Monoclinic Y2Ga2InN5 from first principles

This crystal was modelled from Y2Sc2InN5 (C2/m; itself made from ScN by substitution) by replacing Sc by Ga.

The DFT code relaxed the cell in r2SCAN, with the DFT code's soft PAW datasets, plane waves to 500 eV, Gaussian smearing of 0.02 eV. That geometry also served for the hybrid HSE06+D3(BJ)-ATM. A copy was also relaxed with PBEsol.

Computing times, on virtual CPUs of a shared Intel Xeon (Granite Rapids) server
Method | k-points | One run
r2SCAN | 8×8×8 | 3.8 min on 2 CPUs
PBEsol | 8×8×8 | 2.2 min on 1 CPU
HSE06+D3(BJ)-ATM | 4×4×4 | 6.6 min on 1 CPU
One run is the wall time to compute the 10-atom cell from scratch, at fixed geometry with those k-points, plus any analysis of its bands, orbitals and charges, which differs between methods.

A machine-learned potential finds that this structure, once disturbed, distorts and gains at least 121 meV per atom.

data_Y2Ga2InN5
_symmetry_space_group_name_H-M 'C2/m'
_symmetry_Int_Tables_number 12
_cell_length_a 10.842
_cell_length_b 3.287
_cell_length_c 7.938
_cell_angle_alpha 90
_cell_angle_beta 119.89
_cell_angle_gamma 90
loop_
_atom_site_label
_atom_site_fract_x
_atom_site_fract_y
_atom_site_fract_z
N1 0 0 0
N2 0.2044 0 0.7862
N3 0.3824 0 0.5882
Ga1 0.2116 0 0.3147
Y1 0.4076 0 0.1098
In1 0 0 0.5

Property | Method and value
Band gap (eV) | r2SCAN gives 1.62, HSE06+D3(BJ)-ATM gives 2.17, PBEsol gives 1.24
Formation energy (eV/atom) | r2SCAN gives −0.749, PBEsol gives −0.685
Volume per atom (Å³) | r2SCAN gives 12.26, PBEsol gives 12.11
Bulk modulus (GPa) | PBEsol gives 172
Harmonic-mean electron mass (m_e) | r2SCAN gives 0.182, PBEsol gives 0.166
Harmonic-mean hole mass (m_e) | r2SCAN gives 0.73

In r2SCAN the gap is indirect; the valence edge is mainly N p.

At 0 K, r2SCAN finds it unstable, with imaginary vibration at the zone centre (down to 130i cm⁻¹).